Relaxed structures from a DFT study of N on O's site in NbO2 (I41/a)

They can include metastable forms and reference structures, such as a clean host or a free molecule. Learned potentials proposed many of the starting structures, and made any amorphous part.

A periodic cell (NNb32O63, charge +5), relaxed in r2SCAN:
96
Lattice="-6.8629 -6.8629 -2.9952 -6.8629 6.8629 -2.9952 0 0 -11.981" pbc="T T T"
Nb -12.015 -1.574 -16.729
O -11.886 0.383 -16.279
O -10.605 -1.779 -15.197
O -7.213 1.773 -14.976
O -7.007 -5.301 -14.938
O -9.924 1.757 -14.93
Nb -8.635 -1.742 -14.791
O -8.523 -0.104 -13.562
O -5.25 3.226 -13.568
O -5.152 -3.846 -13.468
Nb -5.387 -1.856 -13.475
Nb -11.63 -1.67 -13.507
O -5.251 0.229 -13.534
O -11.866 0.275 -13.497
O -8.619 3.812 -13.539
O -8.526 -3.324 -13.393
Nb -8.616 1.848 -13.271
Nb -5.19 1.746 -12.254
Nb -8.67 -1.706 -12.183
O -3.865 -1.642 -12.133
Nb -1.859 -1.642 -12.079
O -6.55 -1.724 -11.964
O -10.054 1.741 -11.973
O -6.395 5.166 -11.955
O -7.19 -5.202 -11.918
O -3.284 1.73 -11.874
O -7.152 1.776 -11.902
Nb -5.304 -5.072 -11.845
O -10.648 -1.835 -11.788
Nb -8.328 5.136 -11.835
O -8.655 -0.319 -10.578
O -12.041 0.144 -10.554
Nb -1.709 1.57 -10.625
O -8.631 3.616 -10.577
O -5.062 -3.666 -10.504
O -8.59 -3.096 -10.501
O -5.135 0.421 -10.52
O -5.086 3.14 -10.501
O -1.798 -0.391 -10.381
Nb -5.042 -1.627 -10.338
Nb -8.608 1.59 -10.322
O -7.189 -5.201 -9.213
N -6.553 -1.591 -9.174
Nb -5.087 1.799 -9.104
Nb -8.36 5.086 -9.126
O -10.576 -1.763 -8.987
O -3.111 1.673 -8.959
O -10.135 1.781 -8.957
O -6.406 5.064 -9.025
Nb -5.25 -5.134 -8.865
O -3.663 -1.658 -8.944
O -7.07 1.745 -8.92
Nb -8.472 -1.64 -8.836
O -11.966 0.354 -7.738
O -8.461 -3.276 -7.631
Nb -5.19 -1.562 -7.565
Nb -8.619 1.795 -7.633
Nb -8.393 -5.264 -7.453
O -5.213 -3.537 -7.531
O -1.712 -0.254 -7.482
O -5.138 0.445 -7.471
O -5.138 3.04 -7.482
Nb -12.022 -1.596 -7.352
Nb -1.907 1.867 -7.379
O -8.603 3.776 -7.45
O -8.598 -0.164 -7.335
Nb -5.175 5.071 -7.252
Nb -5.288 -5.116 -6.259
Nb -8.486 -1.78 -6.136
O -10.452 -1.805 -5.986
O -3.658 -1.72 -6.006
Nb -11.892 1.413 -6.047
O -6.504 -1.697 -5.874
O -9.946 1.691 -5.931
O -3.166 1.705 -5.895
O -7.223 1.757 -5.938
O -6.648 5.092 -5.944
O -7.216 -5.158 -5.82
Nb -5.272 1.7 -5.826
Nb -5.006 -1.914 -4.629
O -1.638 -0.359 -4.576
O -5.139 -3.843 -4.471
O -8.524 -3.13 -4.487
O -8.558 -0.359 -4.516
O -5.177 0.227 -4.502
O -5.178 3.187 -4.517
O -8.668 3.68 -4.515
Nb -8.592 1.568 -4.351
Nb -8.598 -5.064 -4.265
O -6.515 -1.783 -3.059
O -3.849 -1.746 -2.983
Nb -5.021 1.714 -3.015
O -3.087 1.746 -3.041
O -6.759 5.26 -3.044
Nb -1.823 -1.737 -2.876
O -1.839 -0.185 -1.662

A periodic cell (NNb32O63, charge +4, atomic moments summing to 1 μB), relaxed in r2SCAN:
96
Lattice="-6.8629 -6.8629 -2.9952 -6.8629 6.8629 -2.9952 0 0 -11.981" pbc="T T T"
O -12.014 0.162 -16.42
O -7.007 -5.15 -15.024
O -10.628 -1.693 -15.009
O -10.099 1.677 -14.926
O -7.021 1.705 -14.942
Nb -8.716 -1.715 -14.813
O -6.72 5.16 -14.842
Nb -5.107 -1.597 -13.618
Nb -8.562 1.873 -13.65
Nb -5.147 4.969 -13.599
O -8.531 -0.165 -13.461
O -11.991 0.321 -13.458
O -5.11 0.328 -13.48
O -5.145 3.047 -13.484
O -5.156 -3.634 -13.398
O -8.545 -3.245 -13.391
O -8.63 3.823 -13.433
Nb -11.957 -1.636 -13.283
Nb -5.26 -5.186 -12.128
Nb -8.517 -1.674 -12.14
Nb -1.852 -1.703 -12.146
O -6.507 -1.703 -11.975
O -9.931 1.668 -12.001
O -7.203 1.72 -12.026
O -3.23 1.741 -12.031
O -7.222 -5.267 -11.95
O -3.786 -1.747 -11.935
Nb -11.85 1.725 -11.916
Nb -5.285 1.689 -11.851
Nb -8.436 5.243 -11.932
O -6.534 5.193 -11.934
O -10.459 -1.65 -11.823
Nb -1.695 1.644 -10.66
O -8.619 3.698 -10.702
O -5.103 3.277 -10.642
O -5.152 -3.839 -10.461
O -8.527 -3.089 -10.457
O -8.48 -0.314 -10.478
O -1.824 -0.335 -10.455
O -5.088 0.205 -10.463
O -12.046 0.348 -10.492
Nb -8.559 -5.081 -10.363
Nb -5.275 -1.825 -10.429
Nb -8.548 1.706 -10.316
Nb -4.995 1.786 -9.163
O -10.148 1.657 -9.053
O -7.091 -5.193 -8.992
O -3.822 -1.767 -8.965
Nb -8.719 -1.691 -8.971
O -3.05 1.73 -8.965
Nb -8.697 4.896 -9.004
O -6.685 5.107 -9.002
N -6.498 -1.764 -8.928
O -10.649 -1.637 -8.946
O -6.975 1.772 -8.925
Nb -8.569 1.813 -7.692
Nb -5.172 5.049 -7.588
O -5.151 -3.854 -7.473
O -8.638 -3.18 -7.542
Nb -5.159 -1.55 -7.515
O -8.546 -0.263 -7.482
O -12.051 0.304 -7.481
O -5.121 0.344 -7.525
O -5.134 3.142 -7.452
O -1.803 -0.361 -7.419
O -8.535 3.775 -7.34
O -7.245 -5.143 -6.083
Nb -8.478 -1.738 -6.107
O -9.936 1.687 -6.057
O -3.254 1.73 -6.145
O -3.783 -1.898 -5.994
O -6.503 -1.797 -5.997
O -10.499 -1.725 -5.972
O -7.208 1.67 -6.045
O -6.51 5.248 -6.013
Nb -5.288 -5.175 -5.882
Nb -5.259 1.717 -5.859
Nb -11.849 1.697 -5.801
Nb -8.446 5.167 -5.781
O -1.797 -0.4 -4.584
O -5.145 0.138 -4.613
Nb -1.783 1.535 -4.627
O -5.195 3.254 -4.572
O -5.168 -3.786 -4.507
O -8.559 -3.044 -4.531
O -8.56 -0.374 -4.532
O -8.563 3.596 -4.526
Nb -8.561 1.587 -4.372
Nb -8.561 -5.004 -4.331
Nb -5.147 -1.795 -4.295
Nb -5.21 5.191 -4.292
Nb -5.01 1.685 -3.181
O -3.596 -1.732 -3.051
O -6.67 -1.747 -2.996
O -3.073 1.735 -2.948
O -1.708 -0.142 -1.519

A periodic cell (NNb32O63, charge +7), relaxed in r2SCAN:
96
Lattice="-6.8629 -6.8629 -2.9952 -6.8629 6.8629 -2.9952 0 0 -11.981" pbc="T T T"
Nb -12.035 -1.591 -16.725
O -11.908 0.375 -16.288
O -10.619 -1.788 -15.201
O -7.009 -5.303 -14.984
O -7.207 1.761 -14.987
O -9.923 1.743 -14.949
Nb -8.653 -1.777 -14.806
O -8.522 -0.153 -13.594
O -5.257 3.22 -13.573
O -8.609 3.716 -13.56
O -5.146 -3.847 -13.48
Nb -5.372 -1.845 -13.467
Nb -11.656 -1.658 -13.507
O -5.241 0.221 -13.539
O -11.853 0.284 -13.501
O -8.509 -3.294 -13.348
Nb -8.595 1.743 -13.267
Nb -5.174 1.741 -12.255
Nb -8.693 -1.693 -12.161
O -3.843 -1.657 -12.133
O -6.57 -1.714 -11.976
O -10.054 1.78 -11.959
Nb -8.368 5.075 -12.038
O -6.443 5.149 -11.952
O -7.185 -5.187 -11.91
Nb -5.286 -5.062 -11.86
Nb -1.861 -1.635 -11.898
O -3.267 1.734 -11.89
O -7.134 1.791 -11.882
O -10.662 -1.824 -11.788
Nb -1.689 1.656 -10.654
O -12.034 0.156 -10.552
O -5.069 -3.667 -10.505
O -8.616 -3.094 -10.473
O -8.666 -0.292 -10.547
O -5.136 0.418 -10.517
O -5.082 3.143 -10.498
Nb -8.737 -4.976 -10.423
Nb -5.074 -1.624 -10.358
Nb -8.607 1.605 -10.382
O -8.566 3.751 -10.442
O -1.739 -0.285 -10.311
O -7.188 -5.247 -9.223
N -6.584 -1.599 -9.177
Nb -5.083 1.81 -9.104
Nb -8.373 5.182 -9.074
O -10.583 -1.757 -8.991
O -3.109 1.666 -8.973
O -10.103 1.832 -8.958
O -6.422 5.103 -9.017
Nb -5.245 -5.125 -8.857
O -3.65 -1.668 -8.948
O -7.098 1.779 -8.937
Nb -8.49 -1.63 -8.815
O -11.917 0.355 -7.723
O -8.475 -3.275 -7.6
Nb -5.19 -1.565 -7.606
Nb -8.61 1.778 -7.632
Nb -8.396 -5.228 -7.5
O -5.219 -3.533 -7.509
O -1.681 -0.374 -7.476
O -5.163 0.445 -7.479
O -5.142 3.042 -7.49
O -8.597 3.823 -7.479
Nb -12.03 -1.604 -7.35
O -8.587 -0.147 -7.312
Nb -5.181 5.077 -7.25
Nb -5.277 -5.116 -6.247
Nb -8.496 -1.765 -6.114
O -10.461 -1.783 -5.977
O -3.687 -1.696 -5.985
Nb -11.886 1.423 -6.042
O -7.222 -5.225 -5.852
O -6.503 -1.696 -5.898
O -9.928 1.72 -5.941
O -3.146 1.654 -5.936
O -7.23 1.795 -5.943
O -6.65 5.081 -5.94
Nb -5.262 1.694 -5.836
Nb -5.028 -1.912 -4.626
O -5.151 -3.845 -4.466
O -8.528 -3.159 -4.503
O -8.553 -0.363 -4.489
O -1.653 -0.4 -4.526
O -5.198 0.231 -4.506
O -5.14 3.176 -4.525
O -8.669 3.748 -4.486
Nb -8.584 1.56 -4.354
Nb -8.597 -5.083 -4.313
O -3.07 1.7 -3.06
O -6.777 5.248 -3.079
O -6.524 -1.802 -3.04
O -3.85 -1.76 -2.995
Nb -5.013 1.709 -3.015
Nb -1.832 -1.785 -2.864
O -1.842 -0.29 -1.61

A periodic cell (NNb32O63, charge -1), relaxed in r2SCAN:
96
Lattice="-6.8629 -6.8629 -2.9952 -6.8629 6.8629 -2.9952 0 0 -11.981" pbc="T T T"
Nb -11.991 -1.685 -16.664
N -11.992 0.269 -16.246
O -7.051 -5.196 -14.975
O -10.618 -1.734 -14.969
O -10.104 1.768 -14.959
O -7.027 1.715 -14.904
O -6.735 5.142 -14.912
Nb -8.707 -1.724 -14.812
O -5.135 -3.751 -13.61
Nb -5.121 -1.62 -13.589
Nb -8.584 1.867 -13.639
O -5.156 0.3 -13.515
O -12.018 0.385 -13.498
O -5.141 3.107 -13.482
O -8.619 -3.276 -13.415
O -8.566 -0.177 -13.442
O -8.609 3.799 -13.439
Nb -12 -1.544 -13.317
Nb -1.831 -1.733 -12.159
Nb -5.327 -5.062 -12.118
Nb -8.425 -1.717 -12.145
O -3.272 1.688 -12.078
O -7.269 -5.124 -11.979
O -6.481 -1.808 -11.959
O -3.792 -1.79 -11.952
O -9.939 1.687 -11.995
O -7.23 1.701 -11.994
O -6.502 5.146 -11.978
O -10.459 -1.714 -11.941
Nb -5.295 1.771 -11.871
Nb -11.866 1.718 -11.821
Nb -8.408 5.153 -11.832
Nb -1.755 1.573 -10.667
O -5.161 0.189 -10.584
O -8.589 3.593 -10.553
O -5.128 -3.773 -10.451
O -8.596 -3.064 -10.5
O -1.784 -0.354 -10.461
O -8.575 -0.348 -10.51
O -5.162 3.29 -10.548
O -12.018 0.174 -10.447
Nb -8.599 -4.994 -10.325
Nb -5.127 -1.81 -10.288
Nb -8.581 1.576 -10.317
Nb -5.022 1.73 -9.184
O -7.035 -5.152 -9.059
O -10.636 -1.708 -9.004
O -6.7 -1.7 -9.047
O -3.619 -1.697 -8.962
O -10.13 1.729 -8.955
O -3.106 1.709 -8.957
O -6.697 5.129 -8.955
O -7.034 1.726 -8.936
Nb -8.719 -1.716 -8.815
Nb -5.147 4.999 -7.651
Nb -5.173 -1.533 -7.619
O -12.015 0.369 -7.639
Nb -8.592 1.866 -7.648
O -5.152 -3.571 -7.509
O -8.528 -3.273 -7.459
O -1.726 -0.169 -7.528
O -5.142 0.383 -7.475
O -5.138 3.07 -7.479
O -8.584 3.796 -7.479
O -8.558 -0.165 -7.45
Nb -12.015 -1.58 -7.306
Nb -5.304 -5.118 -6.209
Nb -8.437 -1.716 -6.16
Nb -1.862 -1.721 -6.17
O -7.234 -5.162 -5.979
O -10.416 -1.752 -5.966
O -3.787 -1.729 -5.972
O -9.937 1.677 -5.993
O -7.229 1.721 -6.018
O -3.266 1.733 -6.018
O -6.5 5.152 -6.019
O -6.482 -1.72 -5.943
Nb -11.861 1.455 -5.931
Nb -5.304 1.714 -5.802
Nb -8.429 5.147 -5.83
Nb -1.71 1.568 -4.666
O -8.566 3.586 -4.562
O -5.149 -3.827 -4.499
O -8.541 -3.071 -4.505
O -8.559 -0.361 -4.498
O -1.712 -0.356 -4.495
O -5.14 0.167 -4.492
O -5.155 3.279 -4.51
Nb -8.575 -4.998 -4.341
Nb -5.144 -1.898 -4.312
Nb -8.562 1.57 -4.312
Nb -5 1.745 -3.145
O -6.674 -1.755 -3.006
O -3.599 -1.73 -3.037
O -3.059 1.706 -2.99
O -1.715 -0.177 -1.538

A periodic cell (NNb32O63, charge +1), relaxed in r2SCAN:
96
Lattice="-6.8629 -6.8629 -2.9952 -6.8629 6.8629 -2.9952 0 0 -11.981" pbc="T T T"
Nb -11.943 -1.728 -16.606
N -12.051 0.32 -16.585
O -10.597 -1.673 -15.015
Nb -12.167 1.418 -15.031
O -10.145 1.719 -14.994
O -7.173 -5.029 -14.945
Nb -8.658 -1.651 -14.8
O -7.093 1.69 -14.821
O -6.644 5.09 -14.823
Nb -5.088 -1.855 -13.636
Nb -8.67 1.877 -13.62
O -12.027 0.225 -13.465
O -5.101 0.227 -13.506
O -5.118 3.06 -13.476
O -8.555 -3.21 -13.403
O -8.551 -0.13 -13.376
O -8.641 3.81 -13.407
O -5.235 -3.803 -13.218
Nb -8.41 -1.657 -12.097
Nb -1.73 -1.703 -12.113
Nb -5.318 1.568 -12.093
O -7.301 -5.22 -11.95
O -3.736 -1.714 -11.955
O -6.45 -1.649 -11.955
O -10.01 1.69 -12.018
O -7.213 1.734 -11.959
O -3.093 1.713 -11.993
O -6.524 5.128 -11.974
O -10.393 -1.722 -11.945
Nb -11.931 1.691 -11.889
Nb -8.458 5.206 -11.844
O -5.013 3.063 -10.759
Nb -1.729 1.639 -10.661
O -8.71 3.662 -10.667
O -12.076 0.132 -10.587
O -5.185 -3.753 -10.475
O -8.591 -0.261 -10.487
O -5.072 0.394 -10.512
Nb -8.607 -5.019 -10.359
O -8.554 -3.095 -10.446
Nb -5.066 -1.836 -10.409
O -1.755 -0.316 -10.417
Nb -8.625 1.682 -10.321
Nb -5.094 5.006 -10.31
Nb -12.005 1.679 -9.268
O -6.614 -1.598 -9.202
O -6.743 4.982 -9.1
O -7.169 -5.212 -9.05
O -10.617 -1.662 -8.994
O -3.04 1.773 -8.993
O -6.998 1.869 -9.042
Nb -5.028 1.972 -9.04
O -3.745 -1.643 -8.947
O -10.12 1.71 -8.862
Nb -8.612 -1.652 -8.82
Nb -5.121 4.967 -7.73
O -5.279 -3.606 -7.593
O -8.569 -3.294 -7.611
O -5.187 0.392 -7.58
Nb -8.534 1.869 -7.649
Nb -5.337 -1.545 -7.512
Nb -12.024 -1.529 -7.449
O -1.769 -0.275 -7.428
O -8.578 -0.112 -7.412
O -12.056 0.4 -7.414
O -5.025 3.019 -7.322
O -8.557 3.825 -7.325
Nb -8.444 -1.733 -6.181
O -3.837 -1.802 -6.069
O -6.454 5.18 -6.088
O -7.099 -5.199 -5.979
O -10.48 -1.777 -6.016
Nb -1.864 -1.848 -5.997
O -7.183 1.705 -6.012
O -3.167 1.653 -6.021
O -9.972 1.84 -5.965
O -6.489 -1.703 -5.832
Nb -5.267 1.672 -5.788
Nb -8.397 5.213 -5.747
Nb -8.564 -4.974 -4.657
O -5.215 -3.832 -4.676
O -8.59 -0.326 -4.561
O -1.718 -0.369 -4.549
O -5.079 0.121 -4.482
O -5.192 3.252 -4.478
O -8.497 3.616 -4.514
O -8.556 -3.056 -4.435
Nb -1.734 1.58 -4.414
Nb -5.092 -1.903 -4.252
Nb -8.563 1.596 -4.335
Nb -5.169 1.686 -3.175
Nb -5.014 -4.895 -2.97
O -6.671 -1.701 -3
O -3.502 -1.677 -2.991
O -3.202 1.713 -2.944
O -1.655 -0.105 -1.358

A periodic cell (NNb32O63, charge +3), relaxed in r2SCAN:
96
Lattice="-6.8629 -6.8629 -2.9952 -6.8629 6.8629 -2.9952 0 0 -11.981" pbc="T T T"
N -12.041 0.348 -16.551
O -7.211 -5.157 -15.022
O -10.667 -1.627 -14.971
Nb -12.012 1.508 -14.992
O -10.072 1.728 -15.009
Nb -8.718 4.982 -14.982
O -6.957 1.748 -14.858
Nb -8.71 -1.653 -14.812
O -8.672 -3.265 -13.579
Nb -5.203 -1.666 -13.601
Nb -8.543 1.873 -13.644
Nb -5.155 5.009 -13.579
O -5.207 -3.828 -13.501
O -5.119 0.255 -13.536
O -5.073 3.074 -13.495
O -8.612 -0.146 -13.405
O -12.033 0.318 -13.412
Nb -12.016 -1.703 -13.275
O -8.534 3.83 -13.306
Nb -8.451 -1.737 -12.142
O -3.157 1.665 -12.062
O -7.134 -5.13 -12.034
O -3.786 -1.889 -12.044
O -7.182 1.692 -12.028
O -9.97 1.788 -11.964
O -6.493 5.258 -11.972
O -6.521 -1.81 -11.931
O -10.474 -1.744 -11.898
Nb -5.26 1.664 -11.914
Nb -11.878 1.778 -11.852
Nb -8.439 5.22 -11.746
Nb -8.587 -4.975 -10.644
O -5.171 -3.821 -10.557
O -5.107 0.109 -10.623
O -5.152 3.224 -10.61
O -1.743 -0.37 -10.546
O -8.555 -0.322 -10.537
O -12.07 0.222 -10.538
O -8.49 3.63 -10.516
O -8.583 -3.063 -10.397
Nb -1.78 1.578 -10.393
Nb -5.141 -1.873 -10.3
Nb -8.566 1.595 -10.342
Nb -5.183 1.652 -9.233
O -7.148 -5.093 -8.972
O -6.687 -1.676 -9.024
O -3.577 -1.688 -9.022
O -10.628 -1.606 -9.019
O -10.146 1.733 -9.01
O -7.084 1.723 -8.862
O -3.242 1.712 -8.93
O -6.677 5.136 -8.876
Nb -8.699 -1.658 -8.8
Nb -5.132 -1.609 -7.638
Nb -8.646 1.878 -7.63
Nb -5.132 4.964 -7.58
O -12.008 0.345 -7.514
O -5.122 0.325 -7.502
O -5.125 3.045 -7.529
O -5.251 -3.618 -7.378
O -8.609 -3.223 -7.407
O -8.587 -0.125 -7.384
O -8.584 3.82 -7.422
Nb -11.942 -1.637 -7.285
O -1.695 -0.121 -7.346
Nb -5.291 -5.184 -6.155
Nb -8.434 -1.663 -6.108
Nb -1.845 -1.713 -6.109
O -7.29 -5.21 -5.997
O -3.775 -1.775 -5.967
O -6.5 -1.685 -5.957
Nb -11.891 1.697 -5.951
O -7.19 1.743 -6.044
O -3.14 1.73 -5.993
O -9.96 1.752 -5.958
O -6.478 5.186 -5.953
Nb -5.29 1.699 -5.901
Nb -8.419 5.236 -5.869
O -10.459 -1.677 -5.849
Nb -1.727 1.645 -4.691
O -8.513 3.684 -4.664
O -5.07 0.166 -4.576
O -5.026 3.258 -4.612
O -5.211 -3.807 -4.54
O -8.61 -3.092 -4.474
O -8.533 -0.268 -4.477
Nb -8.593 -5.006 -4.395
O -1.764 -0.326 -4.442
Nb -5.143 -1.842 -4.331
Nb -8.494 1.692 -4.326
Nb -5.029 1.706 -3.211
O -6.704 -1.753 -3.09
O -3.645 -1.797 -2.959
O -3.042 1.682 -3.015
O -6.665 5.067 -3.032
O -1.744 -0.302 -1.421

A periodic cell (NNb32O63, atomic moments summing to 0.9 μB), relaxed in r2SCAN:
96
Lattice="-6.8629 -6.8629 -2.9952 -6.8629 6.8629 -2.9952 0 0 -11.981" pbc="T T T"
Nb -11.992 -1.69 -16.662
N -11.997 0.303 -16.291
O -7.059 -5.192 -14.967
O -10.624 -1.715 -14.988
O -10.112 1.762 -14.96
O -7.028 1.744 -14.919
Nb -8.705 -1.72 -14.809
O -5.148 -3.77 -13.588
Nb -5.142 -1.609 -13.604
Nb -8.586 1.867 -13.64
O -5.159 0.315 -13.533
O -12.014 0.38 -13.505
O -8.627 -3.275 -13.417
O -8.564 -0.174 -13.441
O -5.145 3.11 -13.449
O -8.612 3.803 -13.442
Nb -11.995 -1.551 -13.32
Nb -1.845 -1.735 -12.155
Nb -5.339 -5.056 -12.095
Nb -8.427 -1.716 -12.144
O -3.279 1.688 -12.092
O -7.274 -5.128 -11.986
O -6.479 -1.812 -11.964
O -3.801 -1.794 -11.978
O -9.942 1.687 -11.995
O -7.226 1.703 -11.998
O -6.491 5.156 -11.987
O -10.461 -1.716 -11.933
Nb -11.867 1.71 -11.821
Nb -5.294 1.759 -11.843
Nb -8.405 5.152 -11.836
Nb -1.771 1.574 -10.666
O -5.157 0.179 -10.573
O -8.587 3.595 -10.553
O -5.121 -3.782 -10.456
O -8.59 -3.066 -10.502
O -1.778 -0.358 -10.469
O -8.57 -0.348 -10.506
O -5.155 3.285 -10.533
O -12.02 0.164 -10.444
Nb -8.604 -4.994 -10.323
Nb -5.125 -1.812 -10.298
Nb -8.583 1.577 -10.32
Nb -5.024 1.723 -9.171
O -7.028 -5.152 -9.075
O -10.631 -1.718 -8.999
O -6.692 -1.708 -9.049
O -3.615 -1.697 -8.971
O -3.107 1.7 -8.951
O -6.691 5.129 -8.952
O -10.133 1.73 -8.947
O -7.036 1.724 -8.932
Nb -8.713 -1.719 -8.816
Nb -5.164 -1.555 -7.63
O -12.012 0.34 -7.63
Nb -8.594 1.868 -7.649
Nb -5.143 4.997 -7.647
O -5.152 -3.578 -7.493
O -1.715 -0.171 -7.533
O -5.138 0.375 -7.466
O -5.139 3.057 -7.466
O -8.591 3.799 -7.476
O -8.516 -3.271 -7.442
O -8.567 -0.164 -7.448
Nb -12.006 -1.618 -7.306
Nb -5.3 -5.134 -6.205
Nb -8.427 -1.71 -6.154
Nb -1.854 -1.716 -6.171
O -7.226 -5.169 -5.962
O -10.419 -1.766 -5.962
O -3.786 -1.707 -5.968
Nb -11.862 1.463 -5.959
O -9.945 1.69 -5.992
O -7.225 1.717 -6.021
O -3.258 1.723 -5.998
O -6.496 5.145 -6.003
O -6.474 -1.69 -5.943
Nb -5.308 1.69 -5.836
Nb -8.427 5.15 -5.836
Nb -1.689 1.572 -4.664
O -5.148 3.243 -4.576
O -8.569 3.593 -4.569
O -5.158 -3.825 -4.474
O -8.542 -3.07 -4.507
O -8.568 -0.353 -4.504
O -1.711 -0.352 -4.488
O -5.138 0.224 -4.444
Nb -8.574 -4.996 -4.339
Nb -5.139 -1.895 -4.331
Nb -8.574 1.574 -4.308
Nb -4.996 1.79 -3.088
O -6.679 -1.736 -3.04
O -3.612 -1.723 -3.024
O -3.064 1.722 -2.995
O -6.725 5.114 -2.958
O -1.721 -0.181 -1.539

A periodic cell (NNb32O63, charge +2, atomic moments summing to 0.9 μB), relaxed in r2SCAN:
96
Lattice="-6.8629 -6.8629 -2.9952 -6.8629 6.8629 -2.9952 0 0 -11.981" pbc="T T T"
N -12.002 0.352 -16.46
O -7.097 -5.157 -14.99
O -10.096 1.73 -15
O -10.63 -1.681 -14.945
O -7.021 1.792 -14.871
Nb -8.706 -1.705 -14.843
Nb -8.595 1.884 -13.632
Nb -5.134 5.056 -13.594
O -5.163 -3.822 -13.482
Nb -5.15 -1.593 -13.531
O -8.55 -0.174 -13.465
O -12.011 0.329 -13.485
O -5.164 0.298 -13.538
O -8.609 3.818 -13.452
O -8.637 -3.253 -13.434
O -5.145 3.124 -13.439
Nb -12.025 -1.651 -13.274
Nb -8.465 -1.703 -12.153
Nb -1.826 -1.721 -12.156
O -3.292 1.699 -12.138
Nb -5.342 -5.219 -11.976
O -7.266 -5.141 -12.031
O -6.494 -1.789 -11.988
O -3.797 -1.795 -12.002
O -9.959 1.698 -12.013
O -7.229 1.7 -12.009
O -6.492 5.2 -11.979
O -10.482 -1.702 -11.917
Nb -11.881 1.716 -11.792
Nb -5.291 1.712 -11.839
Nb -8.427 5.164 -11.841
Nb -1.799 1.589 -10.677
O -5.161 0.149 -10.56
O -5.169 3.262 -10.569
O -8.592 3.609 -10.554
O -5.125 -3.801 -10.511
O -8.589 -3.059 -10.524
O -8.57 -0.343 -10.506
O -1.782 -0.348 -10.487
O -12.029 0.164 -10.445
Nb -8.602 -4.984 -10.33
Nb -5.139 -1.84 -10.305
Nb -8.601 1.584 -10.331
Nb -5.027 1.699 -9.161
O -7.027 -5.151 -9.072
O -10.647 -1.7 -8.995
O -6.695 -1.743 -9.045
O -3.622 -1.713 -8.997
O -3.108 1.721 -8.951
O -7.044 1.751 -8.955
O -10.137 1.713 -8.916
O -6.715 5.155 -8.903
Nb -8.721 -1.721 -8.832
Nb -5.163 -1.583 -7.652
O -1.722 -0.159 -7.55
Nb -8.583 1.885 -7.649
Nb -5.156 4.972 -7.609
O -8.569 -0.162 -7.483
O -12.018 0.329 -7.486
O -5.149 0.343 -7.489
O -5.155 3.047 -7.467
O -8.63 3.822 -7.478
O -5.174 -3.606 -7.423
O -8.546 -3.261 -7.421
Nb -11.997 -1.641 -7.294
Nb -5.295 -5.168 -6.159
Nb -8.453 -1.688 -6.168
Nb -1.847 -1.698 -6.178
O -7.234 -5.201 -5.962
O -6.489 -1.683 -5.954
O -3.804 -1.717 -5.966
O -9.916 1.715 -5.997
O -7.224 1.703 -6.044
O -3.263 1.714 -6.028
O -6.516 5.182 -5.968
O -10.449 -1.684 -5.906
Nb -11.849 1.63 -5.905
Nb -8.436 5.168 -5.861
Nb -5.302 1.677 -5.835
Nb -1.706 1.591 -4.668
O -5.158 3.275 -4.628
O -8.553 3.613 -4.582
O -5.185 -3.804 -4.484
O -8.547 -3.042 -4.52
O -8.507 -0.341 -4.495
O -1.792 -0.342 -4.477
Nb -8.584 -4.978 -4.364
Nb -5.151 -1.869 -4.416
O -5.149 0.179 -4.43
Nb -8.541 1.597 -4.321
Nb -5.019 1.774 -3.161
O -6.602 -1.801 -2.973
O -3.715 -1.791 -2.971
O -3.09 1.76 -2.998
O -6.691 5.151 -2.93
O -1.78 -0.183 -1.541
